Relaxed structures: Hf2TaS5Te

In Hf2TaS5Te, one Hf atom in 8 (6-fold site) was replaced by Ti, Ga or Nb. All runs used one cell of 36 atoms, in which the atoms and the lattice relaxed.

Ti substituting for Hf (6-fold site) in Hf2TaS5Te (P3m1), 1 in 8, relaxed in r2SCAN+D3(BJ):
{"group": "P3m1", "cell": {"a": 7.121, "c": 18.175}, "sites": [["Hf", "1a", 0, 0, 0.6486], ["Hf", "3d", 0, 0.5, 0.6485], ["Hf", "3d", 0.0001, 0.5001, 0.3297], ["S", "1b", "1/3", "2/3", 0.2491], ["S", "1b", "1/3", "2/3", 0.5714], ["S", "1b", "1/3", "2/3", 0.9321], ["S", "1c", "2/3", "1/3", 0.0898], ["S", "1c", "2/3", "1/3", 0.4105], ["S", "3d", 0.1618, 0.3236, 0.4084], ["S", "3d", 0.1665, 0.3331, 0.0895], ["S", "3d", 0.3235, 0.1617, 0.2512], ["S", "3d", 0.3332, 0.1666, 0.5716], ["S", "3d", 0.3335, 0.1668, 0.9321], ["Ta", "1a", 0, 0, 0.0109], ["Ta", "3d", 0.0001, 0.5, 0.0111], ["Te", "1c", "2/3", "1/3", 0.7579], ["Te", "3d", 0.1667, 0.3334, 0.7579], ["Ti", "1a", 0, 0, 0.3295]]}

Ti substituting for Hf (6-fold site) in Hf2TaS5Te (P3m1), 1 in 8, relaxed in rVV10:
{"group": "P3m1", "cell": {"a": 7.21, "c": 18.172}, "sites": [["Hf", "1a", 0, 0, 0.6479], ["Hf", "3d", 0.0001, 0.5, 0.6477], ["Hf", "3d", 0.0001, 0.5001, 0.3297], ["S", "1b", "1/3", "2/3", 0.2481], ["S", "1b", "1/3", "2/3", 0.5698], ["S", "1b", "1/3", "2/3", 0.9313], ["S", "1c", "2/3", "1/3", 0.0913], ["S", "1c", "2/3", "1/3", 0.4114], ["S", "3d", 0.1618, 0.3236, 0.4092], ["S", "3d", 0.1665, 0.333, 0.091], ["S", "3d", 0.3236, 0.1618, 0.2502], ["S", "3d", 0.3332, 0.1666, 0.5702], ["S", "3d", 0.3336, 0.1668, 0.9313], ["Ta", "1a", 0, 0, 0.0113], ["Ta", "3d", 0.0001, 0.5, 0.0116], ["Te", "1c", "2/3", "1/3", 0.7592], ["Te", "3d", 0.1667, 0.3334, 0.7593], ["Ti", "1a", 0, 0, 0.3293]]}

Ti substituting for Hf (6-fold site) in Hf2TaS5Te (P3m1), 1 in 8, relaxed in HSE06+D3(BJ):
{"group": "P3m1", "cell": {"a": 7.017, "c": 17.503}, "sites": [["Hf", "1a", 0, 0, 0.6504], ["Hf", "3d", 0.0001, 0.5, 0.3295], ["Hf", "3d", 0.0001, 0.5, 0.6502], ["S", "1b", "1/3", "2/3", 0.2449], ["S", "1b", "1/3", "2/3", 0.5686], ["S", "1b", "1/3", "2/3", 0.927], ["S", "1c", "2/3", "1/3", 0.0923], ["S", "1c", "2/3", "1/3", 0.4141], ["S", "3d", 0.1608, 0.3216, 0.4116], ["S", "3d", 0.1665, 0.3329, 0.0919], ["S", "3d", 0.3215, 0.1607, 0.2474], ["S", "3d", 0.3332, 0.1666, 0.5691], ["S", "3d", 0.3336, 0.1668, 0.9269], ["Ta", "1a", 0, 0, 0.0094], ["Ta", "3d", 0.5, 0, 0.0098], ["Te", "1c", "2/3", "1/3", 0.7637], ["Te", "3d", 0.1667, 0.3335, 0.7638], ["Ti", "1a", 0, 0, 0.3294]]}

Ga substituting for Hf (6-fold site) in Hf2TaS5Te (P3m1), 1 in 8, relaxed in r2SCAN+D3(BJ):
{"group": "P3m1", "cell": {"a": 7.15, "c": 17.963}, "sites": [["Ga", "1a", 0, 0, 0.33], ["Hf", "1a", 0, 0, 0.6461], ["Hf", "3d", 0.0001, 0.5, 0.6458], ["Hf", "3d", 0.5, 0.0001, 0.3296], ["S", "1b", "1/3", "2/3", 0.248], ["S", "1b", "1/3", "2/3", 0.5692], ["S", "1b", "1/3", "2/3", 0.9335], ["S", "1c", "2/3", "1/3", 0.0923], ["S", "1c", "2/3", "1/3", 0.4115], ["S", "3d", 0.1637, 0.3274, 0.4093], ["S", "3d", 0.1664, 0.3328, 0.0919], ["S", "3d", 0.3269, 0.1635, 0.2504], ["S", "3d", 0.3329, 0.1665, 0.5696], ["S", "3d", 0.3337, 0.1668, 0.9333], ["Ta", "1a", 0, 0, 0.013], ["Ta", "3d", 0.5001, 0.0002, 0.0133], ["Te", "1c", "2/3", "1/3", 0.7566], ["Te", "3d", 0.1668, 0.3336, 0.7567]]}

Ga substituting for Hf (6-fold site) in Hf2TaS5Te (P3m1), 1 in 8, relaxed in rVV10:
{"group": "P3m1", "cell": {"a": 7.244, "c": 18.003}, "sites": [["Ga", "1a", 0, 0, 0.3299], ["Hf", "1a", 0, 0, 0.6461], ["Hf", "3d", 0.0001, 0.5, 0.6458], ["Hf", "3d", 0.5, 0.0001, 0.3293], ["S", "1b", "1/3", "2/3", 0.247], ["S", "1b", "1/3", "2/3", 0.5686], ["S", "1b", "1/3", "2/3", 0.9325], ["S", "1c", "2/3", "1/3", 0.0931], ["S", "1c", "2/3", "1/3", 0.412], ["S", "3d", 0.1649, 0.3298, 0.4102], ["S", "3d", 0.1664, 0.3328, 0.0927], ["S", "3d", 0.3293, 0.1646, 0.249], ["S", "3d", 0.3329, 0.1665, 0.5689], ["S", "3d", 0.3336, 0.1668, 0.9323], ["Ta", "1a", 0, 0, 0.0129], ["Ta", "3d", 0.5002, 0.0003, 0.0132], ["Te", "1c", "2/3", "1/3", 0.7583], ["Te", "3d", 0.1668, 0.3336, 0.7584]]}

Ga substituting for Hf (6-fold site) in Hf2TaS5Te (P3m1), 1 in 8, relaxed in HSE06+D3(BJ):
{"group": "P3m1", "cell": {"a": 7.049, "c": 17.342}, "sites": [["Ga", "1a", 0, 0, 0.3294], ["Hf", "1a", 0, 0, 0.6482], ["Hf", "3d", 0.0001, 0.5, 0.6477], ["Hf", "3d", 0.5, 0, 0.3292], ["S", "1b", "1/3", "2/3", 0.2438], ["S", "1b", "1/3", "2/3", 0.5672], ["S", "1b", "1/3", "2/3", 0.9285], ["S", "1c", "2/3", "1/3", 0.0948], ["S", "1c", "2/3", "1/3", 0.4146], ["S", "3d", 0.1632, 0.3264, 0.4122], ["S", "3d", 0.1664, 0.3327, 0.0941], ["S", "3d", 0.3263, 0.1631, 0.2463], ["S", "3d", 0.3328, 0.1664, 0.5676], ["S", "3d", 0.3337, 0.1669, 0.9282], ["Ta", "1a", 0, 0, 0.0115], ["Ta", "3d", 0.5002, 0.0005, 0.0119], ["Te", "1c", "2/3", "1/3", 0.7625], ["Te", "3d", 0.1668, 0.3337, 0.7626]]}

Nb substituting for Hf (6-fold site) in Hf2TaS5Te (P3m1), 1 in 8, relaxed in r2SCAN+D3(BJ):
{"group": "P3m1", "cell": {"a": 7.112, "c": 18.212}, "sites": [["Hf", "1a", 0, 0, 0.6489], ["Hf", "3d", 0, 0.5, 0.6489], ["Hf", "3d", 0.0001, 0.5, 0.3296], ["Nb", "1a", 0, 0, 0.3295], ["S", "1b", "1/3", "2/3", 0.249], ["S", "1b", "1/3", "2/3", 0.5718], ["S", "1b", "1/3", "2/3", 0.9319], ["S", "1c", "2/3", "1/3", 0.0894], ["S", "1c", "2/3", "1/3", 0.4105], ["S", "3d", 0.1638, 0.3277, 0.41], ["S", "3d", 0.1665, 0.333, 0.0893], ["S", "3d", 0.3277, 0.1638, 0.2493], ["S", "3d", 0.3333, 0.1666, 0.572], ["S", "3d", 0.3335, 0.1668, 0.9319], ["Ta", "1a", 0, 0, 0.0106], ["Ta", "3d", 0.0002, 0.5001, 0.0109], ["Te", "1c", "2/3", "1/3", 0.7581], ["Te", "3d", 0.1667, 0.3334, 0.7582]]}

Nb substituting for Hf (6-fold site) in Hf2TaS5Te (P3m1), 1 in 8, relaxed in rVV10:
{"group": "P3m1", "cell": {"a": 7.201, "c": 18.213}, "sites": [["Hf", "1a", 0, 0, 0.6483], ["Hf", "3d", 0, 0.5, 0.6482], ["Hf", "3d", 0.0001, 0.5001, 0.3296], ["Nb", "1a", 0, 0, 0.3294], ["S", "1b", "1/3", "2/3", 0.248], ["S", "1b", "1/3", "2/3", 0.5703], ["S", "1b", "1/3", "2/3", 0.9311], ["S", "1c", "2/3", "1/3", 0.0909], ["S", "1c", "2/3", "1/3", 0.4113], ["S", "3d", 0.1638, 0.3277, 0.4109], ["S", "3d", 0.1665, 0.333, 0.0907], ["S", "3d", 0.3277, 0.1639, 0.2483], ["S", "3d", 0.3332, 0.1666, 0.5705], ["S", "3d", 0.3336, 0.1668, 0.9311], ["Ta", "1a", 0, 0, 0.0109], ["Ta", "3d", 0.0002, 0.5001, 0.0113], ["Te", "1c", "2/3", "1/3", 0.7594], ["Te", "3d", 0.1667, 0.3334, 0.7595]]}

Nb substituting for Hf (6-fold site) in Hf2TaS5Te (P3m1), 1 in 8, relaxed in HSE06+D3(BJ):
{"group": "P3m1", "cell": {"a": 7.003, "c": 17.528}, "sites": [["Hf", "1a", 0, 0, 0.6505], ["Hf", "3d", 0.0001, 0.5, 0.6503], ["Hf", "3d", 0.0001, 0.5, 0.3294], ["Nb", "1a", 0, 0, 0.3293], ["S", "1b", "1/3", "2/3", 0.2447], ["S", "1b", "1/3", "2/3", 0.5688], ["S", "1b", "1/3", "2/3", 0.9268], ["S", "1c", "2/3", "1/3", 0.0921], ["S", "1c", "2/3", "1/3", 0.4143], ["S", "3d", 0.1631, 0.3261, 0.4136], ["S", "3d", 0.1664, 0.3328, 0.0919], ["S", "3d", 0.3261, 0.163, 0.2453], ["S", "3d", 0.3331, 0.1666, 0.5691], ["S", "3d", 0.3336, 0.1668, 0.9268], ["Ta", "1a", 0, 0, 0.0093], ["Ta", "3d", 0.0002, 0.5001, 0.0097], ["Te", "1c", "2/3", "1/3", 0.7639], ["Te", "3d", 0.1667, 0.3335, 0.764]]}
